Relaxed structures: Ag2CdSnSTe3

The Ag and Cd atoms of Ag2CdSnSTe3 were arranged in different patterns on the sites that they share. All patterns used one cell of 16 atoms with 6 of these sites, and the atoms and the lattice relaxed.

Ag2CdSnSTe3 (Cm), Cm order with 67% unlike pairs, relaxed in HSE06:
{"group": "Cm", "cell": {"a": 8.786, "b": 8.98, "c": 7.708, "beta": 124.05}, "sites": [["Ag", "4b", 0.0011, 0.2248, 0.0005], ["Cd", "2a", 0.0259, 0.5, 0.5372], ["S", "2a", 0.384, 0.5, 0.756], ["Sn", "2a", 0.4985, 0.5, 0.5295], ["Te", "2a", 0.3798, 0, 0.7912], ["Te", "4b", 0.3836, 0.2541, 0.2711]]}

Ag2CdSnSTe3 (Cm), Cm order with 67% unlike pairs, relaxed in PBEsol:
{"group": "Cm", "cell": {"a": 8.727, "b": 8.902, "c": 7.563, "beta": 124.56}, "sites": [["Ag", "4b", 0.0041, 0.2243, 0.9991], ["Cd", "2a", 0.0234, 0.5, 0.5394], ["S", "2a", 0.3821, 0.5, 0.7647], ["Sn", "2a", 0.4951, 0.5, 0.5291], ["Te", "2a", 0.3841, 0, 0.8001], ["Te", "4b", 0.3823, 0.2507, 0.2627]]}

Ag2CdSnSTe3 (Cm), Cm order with 67% unlike pairs, relaxed in r2SCAN:
{"group": "Cm", "cell": {"a": 8.783, "b": 8.972, "c": 7.687, "beta": 124.2}, "sites": [["Ag", "4b", 0.003, 0.2235, 0.9997], ["Cd", "2a", 0.0237, 0.5, 0.5385], ["S", "2a", 0.3822, 0.5, 0.7579], ["Sn", "2a", 0.4969, 0.5, 0.5293], ["Te", "2a", 0.3811, 0, 0.7955], ["Te", "4b", 0.3837, 0.2529, 0.2682]]}

Ag2CdSnSTe3 (P1), relaxed in HSE06:
16
Lattice="0.0724 -4.5518 6.2339 0.1098 4.5063 6.2011 -8.9727 -0.0366 -0.0255" pbc="T T T"
Te -4.347 -0.036 1.371
S -0.064 -0.036 1.496
Ag -6.81 -0.009 2.839
Sn -2.055 -0.003 2.93
Te -6.677 -2.285 4.502
Te -2.096 -2.261 4.519
Te -6.564 2.25 4.49
Te -2.172 2.263 4.498
Cd -8.854 2.374 6.13
Ag -8.863 -2.548 6.226
Cd -4.386 -2.136 6.16
Ag -4.358 1.999 6.222
Te -8.742 -0.077 7.576
S -4.46 -0.077 7.701
Sn -6.451 -0.044 9.135
Ag -2.233 -0.013 9.069

Ag2CdSnSTe3 (P1), relaxed in PBEsol:
16
Lattice="0.0752 -4.4711 6.1932 0.097 4.4336 6.166 -8.805 -0.0212 -0.0205" pbc="T T T"
Te -4.318 -0.053 1.35
S 0 -0.015 1.469
Ag -6.69 0.009 2.808
Sn -2.01 0.009 2.921
Te -2.036 -2.27 4.507
Te -6.581 -2.173 4.495
Te -6.428 2.172 4.483
Te -2.168 2.29 4.492
Cd -4.305 -2.087 6.122
Cd -8.696 2.355 6.098
Ag -8.7 -2.5 6.201
Ag -4.286 1.963 6.198
Te -8.635 -0.082 7.519
S -4.316 -0.044 7.638
Ag -2.202 0.001 8.998
Sn -6.327 -0.02 9.09

Ag2CdSnSTe3 (P1), relaxed in r2SCAN:
16
Lattice="0.0693 -4.5381 6.2319 0.1044 4.4947 6.2006 -8.9405 -0.0344 -0.0198" pbc="T T T"
Te -4.355 -0.048 1.366
S -0.05 -0.037 1.494
Ag -6.795 0.011 2.827
Sn -2.052 0.002 2.936
Te -2.078 -2.268 4.531
Te -6.666 -2.247 4.505
Te -6.53 2.231 4.506
Te -2.178 2.286 4.499
Cd -8.826 2.368 6.132
Ag -8.82 -2.557 6.242
Cd -4.374 -2.131 6.157
Ag -4.332 1.976 6.236
Te -8.738 -0.087 7.573
S -4.433 -0.075 7.7
Sn -6.436 -0.037 9.142
Ag -2.238 0.007 9.053

Ag2CdSnSTe3 (Cc), relaxed in PBEsol:
{"group": "Cc", "cell": {"a": 12.355, "b": 8.901, "c": 8.798, "beta": 90.98}, "sites": [["Ag", "4a", 0.2491, 0.4652, 0.509], ["Ag", "4a", 0.4774, 0.2389, 0.2582], ["Cd", "4a", 0.2494, 0.0146, 0.4941], ["S", "4a", 0.37, 0.2446, 0.4998], ["Sn", "4a", 0.4876, 0.2342, 0.7316], ["Te", "4a", 0.1063, 0.0039, 0.7414], ["Te", "4a", 0.1232, 0.491, 0.7561], ["Te", "4a", 0.3585, 0.2616, 0.9889]]}

Ag2CdSnSTe3 (Cm), Cm order with 50% unlike pairs, relaxed in PBEsol:
{"group": "Cm", "cell": {"a": 12.37, "b": 8.908, "c": 8.804, "beta": 90.98}, "sites": [["Ag", "2a", 0.2242, 0, 0.7589], ["Ag", "2a", 0.2337, 0.5, 0.2707], ["Ag", "4b", 0.0082, 0.274, 0.5003], ["Cd", "4b", 0.4901, 0.2685, 0.9964], ["S", "2a", 0.1141, 0, 0.9969], ["S", "2a", 0.1218, 0.5, 0.5055], ["Sn", "2a", 0.2349, 0, 0.2323], ["Sn", "2a", 0.238, 0.5, 0.7318], ["Te", "2a", 0.1061, 0, 0.4867], ["Te", "2a", 0.1149, 0.5, 0.9988], ["Te", "4b", 0.3632, 0.2413, 0.7343], ["Te", "4b", 0.3662, 0.2531, 0.2573]]}

Ag2CdSnSTe3 (Cm), Cm order with 50% unlike pairs, relaxed in r2SCAN:
{"group": "Cm", "cell": {"a": 12.45, "b": 9.038, "c": 8.933, "beta": 90.93}, "sites": [["Ag", "2a", 0.2238, 0, 0.7553], ["Ag", "2a", 0.2341, 0.5, 0.2722], ["Ag", "4b", 0.0077, 0.274, 0.4998], ["Cd", "4b", 0.4908, 0.2682, 0.9967], ["S", "2a", 0.1149, 0, 0.0015], ["S", "2a", 0.1237, 0.5, 0.5114], ["Sn", "2a", 0.2345, 0, 0.2322], ["Sn", "2a", 0.2384, 0.5, 0.7329], ["Te", "2a", 0.1064, 0, 0.4815], ["Te", "2a", 0.1155, 0.5, 0.9952], ["Te", "4b", 0.3626, 0.2454, 0.7368], ["Te", "4b", 0.3648, 0.2492, 0.2546]]}
